W3NiB3 (Cmcm)

The starting structure is Materials Project mp-1104181.

VASP relaxed the atoms and the lattice in PBE, with PBE PAW potentials (B, Ni_pv, W_sv), a 520 eV cutoff, Gaussian smearing of 0.1 eV and 9×9×3 k-points along the computed cell's own vectors. The spins are collinear and spin–orbit coupling is left out, so no moment has an orbital part. An atom's moment is the part within a sphere round it, so the atoms' moments needn't add up to the cell's.

Computing times, on virtual CPUs of a shared Intel Xeon server
Method | k-points | Work | Runs | Total CPU time
PBE (VASP) | 9×9×3 | 1 cell of 14 atoms, relaxed | 7 | 6.4 h
A total includes any relaxation, mostly from another method's geometry, and further runs for band edges, spin states, other properties or references, whose cells and meshes can differ.

The PBE formation energy is against the pure elements, each relaxed by the same method, and has no fitted corrections. In a test on known compounds, such values lay typically 0.05 eV per atom from measured enthalpies, and over 0.18 in one case of ten. It doesn't show whether the crystal is stable against other compounds.

The crystal is orthorhombic (Cmcm). Its 14-atom cell in extended XYZ format, in Å:
14
Lattice="1.6036 -4.2256 0 1.6036 4.2256 0 0 0 10.7894" pbc="T T T"
B 1.604 3.477 4.269
B 1.604 -3.477 6.52
B 1.604 3.477 1.125
B 1.604 -3.477 9.664
B 1.604 2.461 2.697
B 1.604 -2.461 8.092
Ni 1.604 0 5.395
Ni 1.604 0 0
W 1.604 -2.434 4.227
W 1.604 2.434 6.563
W 1.604 -2.434 1.168
W 1.604 2.434 9.622
W 1.604 -0.021 2.697
W 1.604 0.021 8.092

Spin moments in μB, in the same order of atoms:
PBE: 0.00 0.00 0.00 0.00 0.00 0.00 0.00 0.00 0.00 0.00 0.00 0.00 0.00 0.00

Net spin moment of the 14-atom cell: PBE gives 0.00 μB
Formation energy: PBE gives −0.425 eV/atom
Volume: PBE gives 10.44 Å³ per atom

In PBE the state given has no atom with a moment of 0.1 μB or more, and no gap or one of under 0.1 eV. Its spins started with sizes of 1.5 μB on Ni. The crystal was first relaxed from a start with parallel spins, and two other patterns of signs were then tried at that geometry. Both ended with much the same moments as the first. An order that wasn't tried may lie lower. The relaxation kept the symmetry of the atoms and their starting spins. Any distortions of under 0.02 Å were then averaged out.